Relaxed structures: MnZnAl4Te8

Biaxial strain was applied to MnZnAl4Te8 in the (001) plane. Positive strain is tensile. Indices refer to the conventional cell of the ordered crystal (C2). On the tetragonal axes of the simpler crystal in which Mn and Zn aren't told apart, (001) is of the type {101}. The atoms and the rest of the lattice relaxed, so that the only stress is the imposed one.

MnZnAl4Te8 (C2), -1% biaxial strain in the (001) plane, spin-polarized, relaxed in PBEsol:
{"group": "C2", "cell": {"a": 13.331, "b": 5.831, "c": 11.868, "beta": 115.77}, "sites": [["Al", "4c", 0.2482, 0.0009, 0.8728], ["Al", "4c", 0.2488, 0.4997, 0.6236], ["Mn", "2a", 0, 0.0039, 0], ["Te", "4c", 0.1135, 0.2709, 0.6916], ["Te", "4c", 0.1151, 0.7294, 0.4228], ["Te", "4c", 0.1174, 0.7253, 0.9247], ["Te", "4c", 0.1176, 0.2713, 0.1958], ["Zn", "2b", 0, 0.0011, 0.5]]}

MnZnAl4Te8 (C2), -0.5% biaxial strain in the (001) plane, spin-polarized, relaxed in PBEsol:
{"group": "C2", "cell": {"a": 13.398, "b": 5.861, "c": 11.821, "beta": 115.83}, "sites": [["Al", "4c", 0.2483, 0.0007, 0.8731], ["Al", "4c", 0.2486, 0.4995, 0.6234], ["Mn", "2a", 0, 0.0028, 0], ["Te", "4c", 0.1141, 0.2704, 0.6915], ["Te", "4c", 0.1152, 0.7306, 0.4226], ["Te", "4c", 0.1176, 0.7265, 0.9246], ["Te", "4c", 0.1182, 0.2707, 0.1957], ["Zn", "2b", 0, 0.0003, 0.5]]}

MnZnAl4Te8 (C2), +0.5% biaxial strain in the (001) plane, spin-polarized, relaxed in PBEsol:
{"group": "C2", "cell": {"a": 13.532, "b": 5.92, "c": 11.724, "beta": 115.91}, "sites": [["Al", "4c", 0.2483, 0.499, 0.623], ["Al", "4c", 0.2486, 0.0003, 0.8735], ["Mn", "2a", 0, 0.0007, 0], ["Te", "4c", 0.1152, 0.2692, 0.6916], ["Te", "4c", 0.1156, 0.7331, 0.4222], ["Te", "4c", 0.1181, 0.7291, 0.9243], ["Te", "4c", 0.1194, 0.2695, 0.1955], ["Zn", "2b", 0, 0.9989, 0.5]]}

MnZnAl4Te8 (C2), +1% biaxial strain in the (001) plane, spin-polarized, relaxed in PBEsol:
{"group": "C2", "cell": {"a": 13.6, "b": 5.949, "c": 11.673, "beta": 115.93}, "sites": [["Al", "4c", 0.2481, 0.4987, 0.6228], ["Al", "4c", 0.2488, 0.0001, 0.8737], ["Mn", "2a", 0, 0.9997, 0], ["Te", "4c", 0.1158, 0.2686, 0.6916], ["Te", "4c", 0.1159, 0.7343, 0.4221], ["Te", "4c", 0.1184, 0.7304, 0.9242], ["Te", "4c", 0.12, 0.2688, 0.1954], ["Zn", "2b", 0, 0.9983, 0.5]]}

MnZnAl4Te8 (C2), +1% biaxial strain in the (001) plane, other dimensions held, spin-polarized, relaxed in PBEsol:
{"group": "C2", "cell": {"a": 13.6, "b": 5.949, "c": 11.796, "beta": 116.1}, "sites": [["Al", "4c", 0.2484, 0.4989, 0.6229], ["Al", "4c", 0.2487, 0.0002, 0.8736], ["Mn", "2a", 0, 0, 0], ["Te", "4c", 0.116, 0.2681, 0.691], ["Te", "4c", 0.1161, 0.7345, 0.423], ["Te", "4c", 0.1187, 0.7307, 0.9251], ["Te", "4c", 0.1201, 0.2684, 0.1949], ["Zn", "2b", 0, 0.9986, 0.5]]}
